Relaxed structures: ZrTiSn2S8

In ZrTiSn2S8, every S atom was replaced by Se or Te. Each began in the structure of ZrTiSn2S8, and the atoms and the lattice relaxed within its symmetry.

ZrTiSn2Se8 (P2/m), held on the lattice of ZrTiSn2S8, relaxed in PBE+D3(BJ) (GPAW):
{"group": "P2/m", "cell": {"a": 6.324, "b": 3.583, "c": 11.269, "beta": 91.59}, "sites": [["Se", "2m", 0.3079, 0, 0.8619], ["Se", "2m", 0.3238, 0, 0.3542], ["Se", "2n", 0.1565, 0.5, 0.1367], ["Se", "2n", 0.1642, 0.5, 0.6463], ["Sn", "1e", 0.5, 0.5, 0], ["Sn", "1h", 0.5, 0.5, 0.5], ["Ti", "1a", 0, 0, 0], ["Zr", "1c", 0, 0, 0.5]]}
